Computed properties of ZrSnS2Se2 (Cc)

The starting structure is that of SnS2 (Fd-3m), with half of the Sn replaced by Zr and half of the S replaced by Se in one ordered arrangement.

Method
We optimised the atoms and lattice with plane-wave PBEsol in GPAW, keeping the symmetry. We then ran rSCAN (VASP) on the result. For comparison we relaxed it with the machine-learned potential SevenNet-l3i5.

Computing times, on virtual CPUs of a shared Intel Xeon server
Method | k-points | One run
PBEsol (GPAW) | 4×4×5 | 3.3 min on 4 CPUs
rSCAN (VASP) | 4×4×5 | not given
SevenNet-l3i5 | n/a | under 1 s on 1 CPU
One run is the wall time to compute the 12-atom cell from scratch, at fixed geometry with those k-points, plus any analysis of its bands, orbitals and charges, which differs between methods.

The formation energy's elemental references include the S8 molecule.

Structure
Monoclinic, Cc (No. 9), with a = 10.400 Å, b = 10.828 Å, c = 7.339 Å, β = 134.8°
S 4a (0.3701, 0.5208, 0.493), 4a (0.1407, 0.2432, 0.524)
Se 4a (0.3672, 0.0263, 0.483), 4a (0.1368, 0.2437, 0.021)
Zr 4a (0.0922, 0.0080, 0.461)
Sn 4a (0.3929, 0.2188, 0.018)

Zr has 3 S at 2.46 to 2.57 and 3 Se at 2.75 to 2.76 Å; Sn has 3 S at 2.58 to 2.83 and 3 Se at 2.65 to 2.69 Å.

Properties
Property | Method and value
Band gap (eV) | PBEsol gives 0.00, rSCAN gives 0.19
Formation energy (eV/atom) | PBEsol gives −0.879, SevenNet-l3i5 gives −0.875
Volume per atom (Å³) | PBEsol gives 24.43, SevenNet-l3i5 gives 26.15
Bulk modulus (GPa) | SevenNet-l3i5 gives 31

It has no band gap in PBEsol.

Stability
At 0 K, SevenNet-l3i5 finds no imaginary vibration at the zone centre.